Relaxed structures: MoC

In MoC, one C atom in 18 was replaced by B or N. All runs used one cell of 36 atoms, in which the atoms and the lattice relaxed.

MoC (P-6m2), relaxed in r2SCAN+SOC:
{"group": "P-6m2", "cell": {"a": 2.911, "c": 2.817}, "sites": [["C", "1e", "2/3", "1/3", 0], ["Mo", "1b", 0, 0, 0.5]]}

B substituting for C in MoC (P-6m2), 1 in 18, relaxed in r2SCAN:
{"group": "R3m", "cell": {"a": 8.746, "c": 16.939}, "sites": [["B", "3a", 0, 0, 0.9723], ["C", "3a", 0, 0, 0.1388], ["C", "3a", 0, 0, 0.3056], ["C", "3a", 0, 0, 0.4724], ["C", "3a", 0, 0, 0.6388], ["C", "3a", 0, 0, 0.8055], ["C", "18c", 0, 0.3339, 0.1389], ["C", "18c", 0.0005, 0.3335, 0.9722], ["Mo", "9b", 0.1087, 0.5543, 0.7228], ["Mo", "9b", 0.1091, 0.5546, 0.555], ["Mo", "9b", 0.1109, 0.5555, 0.2222], ["Mo", "9b", 0.111, 0.2221, 0.3889], ["Mo", "9b", 0.1111, 0.2221, 0.722], ["Mo", "9b", 0.1111, 0.2222, 0.2224]]}

B substituting for C in MoC (P-6m2), 1 in 18, relaxed in PBEsol:
{"group": "R3m", "cell": {"a": 8.684, "c": 16.876}, "sites": [["B", "3a", 0, 0, 0.9723], ["C", "3a", 0, 0, 0.1387], ["C", "3a", 0, 0, 0.3056], ["C", "3a", 0, 0, 0.4724], ["C", "3a", 0, 0, 0.6388], ["C", "3a", 0, 0, 0.8056], ["C", "18c", 0, 0.3337, 0.6389], ["C", "18c", 0.0001, 0.3339, 0.1389], ["Mo", "9b", 0.1086, 0.5543, 0.7229], ["Mo", "9b", 0.109, 0.5545, 0.5549], ["Mo", "9b", 0.111, 0.5555, 0.2222], ["Mo", "9b", 0.1111, 0.2221, 0.3889], ["Mo", "9b", 0.1111, 0.2221, 0.722], ["Mo", "9b", 0.1111, 0.2222, 0.2224]]}

B substituting for C in MoC (P-6m2), 1 in 18, relaxed in r2SCAN+SOC:
{"group": "R3m", "cell": {"a": 8.746, "c": 16.937}, "sites": [["B", "3a", 0, 0, 0.9723], ["C", "3a", 0, 0, 0.1388], ["C", "3a", 0, 0, 0.3056], ["C", "3a", 0, 0, 0.4724], ["C", "3a", 0, 0, 0.6388], ["C", "3a", 0, 0, 0.8055], ["C", "18c", 0.0001, 0.334, 0.1389], ["C", "18c", 0.0005, 0.3335, 0.9722], ["Mo", "9b", 0.1087, 0.5543, 0.7228], ["Mo", "9b", 0.1091, 0.5546, 0.555], ["Mo", "9b", 0.1109, 0.5555, 0.2222], ["Mo", "9b", 0.111, 0.2221, 0.3889], ["Mo", "9b", 0.111, 0.2221, 0.722], ["Mo", "9b", 0.1111, 0.2222, 0.2224]]}

B substituting for C in MoC (P-6m2), 1 in 18, relaxed in HSE06:
{"group": "R3m", "cell": {"a": 8.678, "c": 16.84}, "sites": [["B", "3a", 0, 0, 0.9723], ["C", "3a", 0, 0, 0.1388], ["C", "3a", 0, 0, 0.3056], ["C", "3a", 0, 0, 0.4724], ["C", "3a", 0, 0, 0.6388], ["C", "3a", 0, 0, 0.8054], ["C", "18c", 0.0001, 0.334, 0.1389], ["C", "18c", 0.0005, 0.3335, 0.9722], ["Mo", "9b", 0.1087, 0.5543, 0.7229], ["Mo", "9b", 0.1091, 0.5545, 0.555], ["Mo", "9b", 0.1109, 0.5554, 0.2222], ["Mo", "9b", 0.111, 0.2221, 0.3889], ["Mo", "9b", 0.1111, 0.2222, 0.722], ["Mo", "9b", 0.1111, 0.2222, 0.2224]]}

N substituting for C in MoC (P-6m2), 1 in 18, relaxed in r2SCAN:
{"group": "R3m", "cell": {"a": 8.726, "c": 16.894}, "sites": [["C", "3a", 0, 0, 0.1387], ["C", "3a", 0, 0, 0.3056], ["C", "3a", 0, 0, 0.4722], ["C", "3a", 0, 0, 0.639], ["C", "3a", 0, 0, 0.8058], ["C", "18c", 0, 0.3332, 0.9722], ["C", "18c", 0.0002, 0.3329, 0.1389], ["Mo", "9b", 0.1109, 0.5555, 0.3889], ["Mo", "9b", 0.1109, 0.2218, 0.0556], ["Mo", "9b", 0.111, 0.5555, 0.0555], ["Mo", "9b", 0.1111, 0.2222, 0.2222], ["Mo", "9b", 0.1111, 0.2222, 0.8888], ["Mo", "9b", 0.1111, 0.2222, 0.5556], ["N", "3a", 0, 0, 0.9722]]}

N substituting for C in MoC (P-6m2), 1 in 18, relaxed in PBEsol:
{"group": "R3m", "cell": {"a": 8.668, "c": 16.818}, "sites": [["C", "3a", 0, 0, 0.1388], ["C", "3a", 0, 0, 0.3056], ["C", "3a", 0, 0, 0.4722], ["C", "3a", 0, 0, 0.639], ["C", "3a", 0, 0, 0.8057], ["C", "18c", 0, 0.3334, 0.6389], ["C", "18c", 0.0001, 0.3329, 0.1389], ["Mo", "9b", 0.1109, 0.2217, 0.0556], ["Mo", "9b", 0.1109, 0.5555, 0.3889], ["Mo", "9b", 0.111, 0.5555, 0.0555], ["Mo", "9b", 0.111, 0.2221, 0.8888], ["Mo", "9b", 0.1111, 0.2221, 0.2222], ["Mo", "9b", 0.1111, 0.5556, 0.2222], ["N", "3a", 0, 0, 0.9722]]}

N substituting for C in MoC (P-6m2), 1 in 18, relaxed in r2SCAN+SOC:
{"group": "R3m", "cell": {"a": 8.726, "c": 16.893}, "sites": [["C", "3a", 0, 0, 0.1387], ["C", "3a", 0, 0, 0.3056], ["C", "3a", 0, 0, 0.4722], ["C", "3a", 0, 0, 0.639], ["C", "3a", 0, 0, 0.8058], ["C", "18c", 0, 0.3332, 0.9722], ["C", "18c", 0.0002, 0.3329, 0.1389], ["Mo", "9b", 0.1109, 0.5555, 0.3889], ["Mo", "9b", 0.1109, 0.2218, 0.0556], ["Mo", "9b", 0.111, 0.5555, 0.0555], ["Mo", "9b", 0.1111, 0.2222, 0.2222], ["Mo", "9b", 0.1111, 0.2222, 0.8888], ["Mo", "9b", 0.1111, 0.2222, 0.5556], ["N", "3a", 0, 0, 0.9722]]}

N substituting for C in MoC (P-6m2), 1 in 18, relaxed in HSE06:
{"group": "R3m", "cell": {"a": 8.658, "c": 16.8}, "sites": [["C", "3a", 0, 0, 0.1387], ["C", "3a", 0, 0, 0.3055], ["C", "3a", 0, 0, 0.4722], ["C", "3a", 0, 0, 0.639], ["C", "3a", 0, 0, 0.8058], ["C", "18c", 0, 0.3334, 0.6389], ["C", "18c", 0.0002, 0.3329, 0.1389], ["Mo", "9b", 0.1109, 0.2217, 0.0556], ["Mo", "9b", 0.111, 0.5555, 0.3889], ["Mo", "9b", 0.111, 0.5555, 0.0556], ["Mo", "9b", 0.111, 0.2221, 0.8888], ["Mo", "9b", 0.1111, 0.2222, 0.5556], ["Mo", "9b", 0.1111, 0.5556, 0.8889], ["N", "3a", 0, 0, 0.9722]]}
